Relaxed structures: Cu2CdSiTe4

In Cu2CdSiTe4, one Te atom in 16 was replaced by As, Br or Sb. All runs used one cell of 32 atoms, in which the atoms and the lattice relaxed.

As substituting for Te in Cu2CdSiTe4 (I-42m), 1 in 16, relaxed in r2SCAN:
32
Lattice="6.1023 -6.1023 0.0174 6.0955 6.0955 0 0.0132 6.0824 11.8478" pbc="T T T"
Cd 6.097 -0.002 0.037
Si 3.051 3.044 0.02
Si 9.149 3.042 0.012
Cd 6.108 6.083 0.018
Te 4.427 -1.638 1.632
Te 1.653 1.63 1.632
Te 7.733 1.669 1.632
Te 4.466 4.442 1.632
Cu 6.075 -3.068 2.989
Cu 9.164 0.02 2.989
Cu 2.942 -0.08 3.095
Cu 6.176 3.154 3.095
Te 7.51 -1.414 4.345
Te 4.705 1.39 4.333
As 7.476 4.715 4.307
Te 10.794 1.397 4.398
Cd 8.997 3.194 5.78
Si 6.208 5.984 5.805
Si 6.107 -0.011 5.949
Cd 3.056 3.04 5.941
Te 7.547 1.401 7.503
Te 10.79 4.644 7.503
Te 4.745 4.68 7.485
Te 7.511 7.446 7.485
Cu 6.118 3.023 8.881
Cu 3.081 6.077 8.854
Cu 9.168 6.073 8.881
Cu 6.114 9.11 8.854
Te 1.667 4.429 10.236
Te 4.481 1.614 10.271
Te 7.758 4.433 10.278
Te 4.469 7.722 10.259

As substituting for Te in Cu2CdSiTe4 (I-42m), 1 in 16, relaxed in PBEsol:
32
Lattice="6.0477 -6.0477 0.0169 6.0419 6.0419 0 0.0132 6.0287 11.7507" pbc="T T T"
Cd 6.042 0 0.036
Si 3.022 3.02 0.023
Si 9.068 3.016 0.012
Cd 6.055 6.029 0.02
Te 4.398 -1.613 1.634
Te 1.63 1.604 1.638
Te 7.654 1.644 1.634
Te 4.438 4.411 1.638
Cu 6.021 -3.04 2.966
Cu 9.082 0.021 2.966
Cu 2.931 -0.072 3.062
Cu 6.113 3.111 3.062
As 7.419 4.664 4.241
Te 7.453 -1.411 4.295
Te 4.655 1.387 4.281
Te 10.686 1.398 4.354
Cd 8.914 3.169 5.737
Si 6.156 5.928 5.754
Si 6.052 -0.01 5.9
Cd 3.031 3.011 5.893
Te 4.695 4.634 7.438
Te 7.45 7.389 7.438
Te 7.491 1.401 7.455
Te 10.683 4.593 7.455
Cu 6.063 2.998 8.809
Cu 3.053 6.025 8.783
Cu 9.086 6.021 8.809
Cu 6.059 9.031 8.783
Te 1.642 4.4 10.136
Te 4.452 1.59 10.172
Te 7.679 4.405 10.178
Te 4.437 7.647 10.162

Br substituting for Te in Cu2CdSiTe4 (I-42m), 1 in 16, spin-polarized, relaxed in r2SCAN:
32
Lattice="6.1619 -6.1619 -0.0992 6.1109 6.1109 0 -0.1212 6.2321 12.0183" pbc="T T T"
Si 3.072 3.039 0.036
Cd 6.101 6.121 0.048
Te 4.553 -1.703 1.5
Te 7.814 1.558 1.5
Te 1.651 1.648 1.651
Te 4.463 4.46 1.651
Cu 3.197 -0.013 2.837
Cu 6.124 2.914 2.837
Cu 6.161 -3.101 2.95
Cu 9.211 -0.05 2.95
Br 7.722 4.5 4.09
Te 7.498 -1.387 4.334
Te 10.86 1.362 4.317
Te 4.652 1.459 4.36
Si 6.072 0.039 5.924
Cd 9.203 3.019 5.864
Cd 3.004 3.107 6.043
Si 6.049 6.173 6.137
Te 7.42 1.534 7.507
Te 10.688 4.801 7.507
Te 4.531 4.844 7.7
Te 7.378 7.691 7.7
Cu 5.997 3.151 8.96
Cu 9.07 6.224 8.96
Cu 2.864 6.285 9.042
Cu 5.937 9.358 9.042
Te 7.722 4.5 10.318
Te 4.381 1.73 10.359
Te 1.509 4.602 10.427
Te 4.339 7.882 10.418
Cd 6.055 6.167 11.882
Si 2.964 3.147 11.952

Br substituting for Te in Cu2CdSiTe4 (I-42m), 1 in 16, spin-polarized, relaxed in PBEsol:
32
Lattice="6.1014 -6.1014 -0.0902 6.0567 6.0567 0 -0.1094 6.1661 11.8998" pbc="T T T"
Si 3.047 3.009 0.035
Cd 6.049 6.065 0.043
Te 4.514 -1.674 1.511
Te 7.731 1.542 1.511
Te 1.624 1.625 1.65
Te 4.432 4.432 1.65
Cu 3.143 -0.024 2.833
Cu 6.08 2.914 2.833
Cu 6.098 -3.072 2.93
Cu 9.128 -0.041 2.93
Br 7.646 4.467 4.054
Te 7.443 -1.386 4.281
Te 10.763 1.35 4.274
Te 4.601 1.456 4.304
Cd 9.134 2.979 5.828
Si 6.019 0.037 5.867
Cd 2.982 3.075 5.995
Si 6.053 6.061 6.035
Te 7.357 1.531 7.457
Te 10.582 4.756 7.457
Te 4.492 4.798 7.628
Te 7.315 7.622 7.628
Cu 5.938 3.128 8.873
Cu 2.844 6.229 8.948
Cu 8.985 6.175 8.873
Cu 5.885 9.269 8.948
Te 4.359 1.697 10.248
Te 7.652 4.461 10.202
Te 1.499 4.558 10.302
Te 4.325 7.788 10.299
Si 2.945 3.111 11.84
Cd 6.012 6.101 11.775

Sb substituting for Te in Cu2CdSiTe4 (I-42m), 1 in 16, relaxed in r2SCAN:
32
Lattice="6.1447 -6.1447 0.0022 6.1063 6.1063 0 -0.0171 6.1234 11.9236" pbc="T T T"
Si 3.076 -3.076 0
Cd 6.107 6.106 0.025
Te 4.504 -1.681 1.599
Te 7.788 1.602 1.599
Te 1.659 1.651 1.621
Te 4.455 4.447 1.621
Cu 6.126 -3.109 3.007
Cu 3.088 -0.014 2.967
Cu 9.216 -0.02 3.007
Cu 6.121 3.018 2.967
Sb 7.538 4.674 4.278
Te 7.527 -1.421 4.364
Te 4.698 1.408 4.395
Te 10.831 1.381 4.419
Cd 9.11 3.103 5.905
Si 6.153 6.06 5.925
Si 6.13 -0.023 5.986
Cd 3.027 3.08 5.992
Te 7.541 1.385 7.575
Te 4.703 4.714 7.57
Te 10.828 4.672 7.575
Te 7.499 7.51 7.57
Cu 6.103 3.035 8.923
Cu 3.044 6.113 8.947
Cu 9.177 6.11 8.923
Cu 6.1 9.169 8.947
Te 4.474 1.632 10.334
Te 7.767 4.445 10.291
Te 1.641 4.466 10.341
Te 4.438 7.775 10.33
Si 9.163 3.05 11.919
Cd 6.113 6.1 11.89

Sb substituting for Te in Cu2CdSiTe4 (I-42m), 1 in 16, relaxed in PBEsol:
32
Lattice="6.0899 -6.0899 0.0013 6.0485 6.0485 0 -0.0194 6.0679 11.832" pbc="T T T"
Si 3.047 -3.047 0
Cd 6.048 6.049 0.027
Te 4.479 -1.662 1.602
Te 1.637 1.623 1.628
Te 7.711 1.569 1.602
Te 4.426 4.411 1.628
Cu 3.078 -0.013 2.932
Cu 6.061 2.971 2.932
Cu 6.074 -3.087 2.986
Cu 9.136 -0.025 2.986
Sb 7.475 4.622 4.22
Te 7.466 -1.418 4.313
Te 4.641 1.407 4.352
Te 10.719 1.378 4.379
Si 6.072 -0.023 5.938
Cd 2.995 3.054 5.947
Cd 9.022 3.075 5.866
Si 6.098 5.999 5.875
Te 7.479 1.383 7.532
Te 10.714 4.618 7.532
Te 4.648 4.665 7.525
Te 7.432 7.449 7.525
Cu 6.041 3.008 8.853
Cu 3.012 6.059 8.88
Cu 9.089 6.056 8.853
Cu 6.038 9.085 8.88
Te 4.442 1.607 10.241
Te 1.612 4.437 10.247
Te 7.683 4.413 10.192
Te 4.402 7.695 10.24
Si 9.073 3.024 11.828
Cd 6.054 6.043 11.796
